Tetragonal LaAuOS from first principles

LaAuOS was derived from LaCuOS (P4/nmm) by replacing Cu by Au.

We optimised the atoms and lattice with plane-wave r2SCAN in VASP, keeping the symmetry. We then ran G0W0@HSE06 (VASP) on the result. For comparison we relaxed it with PBEsol (VASP).

Computing times, on virtual CPUs of a shared Intel Xeon server
Method | k-points | One run
r2SCAN (VASP) | 6×6×3 | not given
PBEsol (VASP) | 6×6×3 | not given
rSCAN (Quantum ESPRESSO) | 6×6×3 | 8.7 min on 4 CPUs
HSE06 (Quantum ESPRESSO) | 4×4×2 | 11 min on 16 CPUs
G0W0@HSE06 (VASP) | 3×3×1 | not given
evGW@r2SCAN (VASP) | 3×3×1 | not given
One run is the wall time to compute the 8-atom cell from scratch, at fixed geometry with those k-points, plus any analysis of its bands, orbitals and charges, which differs between methods.

A machine-learned potential finds that this structure, once disturbed, distorts and gains at least 150 meV per atom. The G0W0@HSE06 gap is rough, as its basis and k-mesh aren't fully converged. The formation energy's elemental references include the S8 molecule.

The crystal is tetragonal (P4/nmm). Its primitive cell in extended XYZ format, in Å:
8
Lattice="4.0617 0 0 0 4.0617 0 0 0 9.0314" pbc="T T T"
O 0 0 4.516
O 2.031 2.031 4.516
S 2.031 0 7.231
S 0 2.031 1.8
Au 0 0 0
Au 2.031 2.031 0
La 2.031 0 3.277
La 0 2.031 5.754

At 0 K, PBEsol finds it unstable, with imaginary vibration at the zone centre (down to 118i cm⁻¹).

Band gap (eV): r2SCAN gives 0.74, G0W0@HSE06 gives 1.46, PBEsol gives 0.40
Formation energy (eV/atom): r2SCAN gives −2.087, PBEsol gives −1.930
Volume per atom (Å³): r2SCAN gives 18.62, PBEsol gives 17.80
Harmonic-mean electron mass (m_e): r2SCAN gives 0.293, PBEsol gives 0.200
Harmonic-mean hole mass (m_e): r2SCAN gives 0.56, PBEsol gives 0.39
Highest TO phonon at Γ (cm⁻¹): PBEsol gives 441

In r2SCAN the gap is direct; the valence edge is mainly S p and Au d. evGW@r2SCAN tends to overestimate gaps. The self-consistent evGW@r2SCAN in the program VASP gives a band gap of 1.40 eV. LDA in the program GPAW has no result, as it didn't converge within the allowed steps.